Relaxed structures: CO2

In CO2 at 0.5 GPa, every O atom was replaced by S, Se or Te. Each began in the structure of CO2, and the atoms and the lattice relaxed at 0.5 GPa within its symmetry.

CO2 (Cmce), at 0.5 GPa, relaxed in r2SCAN+D3(BJ) (our DFT code) (doubtful):
{"group": "Cmce", "cell": {"a": 5.263, "b": 4.74, "c": 6.409}, "sites": [["C", "4a", 0, 0, 0], ["O", "8f", 0, 0.1969, 0.8926]]}

CO2 (Cmce), at 0.5 GPa, relaxed in rVV10 (our DFT code):
{"group": "Cmce", "cell": {"a": 5.278, "b": 4.746, "c": 6.422}, "sites": [["C", "4a", 0, 0, 0], ["O", "8f", 0, 0.1992, 0.8922]]}

CO2 (Cmce), at 0.5 GPa, relaxed in LDA (VASP):
{"group": "Cmce", "cell": {"a": 5.046, "b": 4.571, "c": 6.134}, "sites": [["C", "4a", 0, 0, 0], ["O", "8f", 0, 0.2078, 0.8894]]}

CO2 (Cmce), at 0.5 GPa, relaxed in SCAN+rVV10 (VASP):
{"group": "Cmce", "cell": {"a": 5.139, "b": 4.652, "c": 6.275}, "sites": [["C", "4a", 0, 0, 0], ["O", "8f", 0, 0.2022, 0.8909]]}

CO2 (Cmce), at 0.5 GPa, relaxed in HSE06+D3 (VASP):
{"group": "Cmce", "cell": {"a": 5.467, "b": 4.875, "c": 6.474}, "sites": [["C", "4a", 0, 0, 0], ["O", "8f", 0, 0.1928, 0.8946]]}

CS2 (Cmce), at 0.5 GPa, relaxed in rVV10 (our DFT code):
{"group": "Cmce", "cell": {"a": 5.988, "b": 5.27, "c": 8.978}, "sites": [["C", "4a", 0, 0, 0], ["S", "8f", 0, 0.2048, 0.8738]]}

CS2 (Cmce), at 0.5 GPa, relaxed in SCAN+rVV10 (VASP):
{"group": "Cmce", "cell": {"a": 5.893, "b": 5.218, "c": 9.221}, "sites": [["C", "4a", 0, 0, 0], ["S", "8f", 0, 0.1967, 0.8749]]}

CS2 (Cmce), at 0.5 GPa, relaxed in r2SCAN+D4 (VASP):
{"group": "Cmce", "cell": {"a": 6.136, "b": 5.407, "c": 8.778}, "sites": [["C", "4a", 0, 0, 0], ["S", "8f", 0, 0.2052, 0.8771]]}

CSe2 (Cmce), at 0.5 GPa, relaxed in r2SCAN+D3(BJ) (our DFT code):
{"group": "Cmce", "cell": {"a": 6.439, "b": 5.716, "c": 8.88}, "sites": [["C", "4a", 0, 0, 0], ["Se", "8f", 0, 0.2201, 0.8726]]}

CSe2 (Cmce), at 0.5 GPa, relaxed in rVV10 (our DFT code):
{"group": "Cmce", "cell": {"a": 6.313, "b": 5.618, "c": 8.992}, "sites": [["C", "4a", 0, 0, 0], ["Se", "8f", 0, 0.2224, 0.8691]]}

CSe2 (Cmce), at 0.5 GPa, relaxed in SCAN+rVV10 (VASP):
{"group": "Cmce", "cell": {"a": 6.407, "b": 5.694, "c": 8.812}, "sites": [["C", "4a", 0, 0, 0], ["Se", "8f", 0, 0.2221, 0.872]]}

CSe2 (Cmce), at 0.5 GPa, relaxed in r2SCAN+D4 (VASP):
{"group": "Cmce", "cell": {"a": 6.463, "b": 5.727, "c": 8.897}, "sites": [["C", "4a", 0, 0, 0], ["Se", "8f", 0, 0.22, 0.8725]]}

CSe2 (Cmce), at 0.5 GPa, relaxed in LDA (SIESTA) (doubtful: it relaxed to a cell whose proportions differ from the given one's by over 8%):
{"group": "Cmce", "cell": {"a": 5.834, "b": 5.336, "c": 9.168}, "sites": [["C", "4a", 0, 0, 0], ["Se", "8f", 0, 0.2252, 0.8649]]}

CTe2 (Cmce), at 0.5 GPa, relaxed in r2SCAN+D3(BJ) (our DFT code):
{"group": "Cmce", "cell": {"a": 6.809, "b": 6.207, "c": 9.147}, "sites": [["C", "4a", 0, 0, 0], ["Te", "8f", 0, 0.2373, 0.8675]]}

CTe2 (Cmce), at 0.5 GPa, relaxed in rVV10 (our DFT code):
{"group": "Cmce", "cell": {"a": 6.674, "b": 6.115, "c": 9.263}, "sites": [["C", "4a", 0, 0, 0], ["Te", "8f", 0, 0.2414, 0.8648]]}

CTe2 (Cmce), at 0.5 GPa, relaxed in LDA (VASP):
{"group": "Cmce", "cell": {"a": 6.092, "b": 5.873, "c": 8.836}, "sites": [["C", "4a", 0, 0, 0], ["Te", "8f", 0, 0.2494, 0.8583]]}

CTe2 (Cmce), at 0.5 GPa, relaxed in SCAN+rVV10 (VASP):
{"group": "Cmce", "cell": {"a": 6.725, "b": 6.127, "c": 9.101}, "sites": [["C", "4a", 0, 0, 0], ["Te", "8f", 0, 0.2397, 0.8646]]}

CTe2 (Cmce), at 0.5 GPa, relaxed in r2SCAN+D4 (VASP):
{"group": "Cmce", "cell": {"a": 6.853, "b": 6.233, "c": 9.133}, "sites": [["C", "4a", 0, 0, 0], ["Te", "8f", 0, 0.2368, 0.8676]]}

CTe2 (Cmce), at 0.5 GPa, relaxed in HSE06+D3 (VASP):
{"group": "Cmce", "cell": {"a": 7.036, "b": 6.273, "c": 9.232}, "sites": [["C", "4a", 0, 0, 0], ["Te", "8f", 0, 0.2328, 0.8686]]}
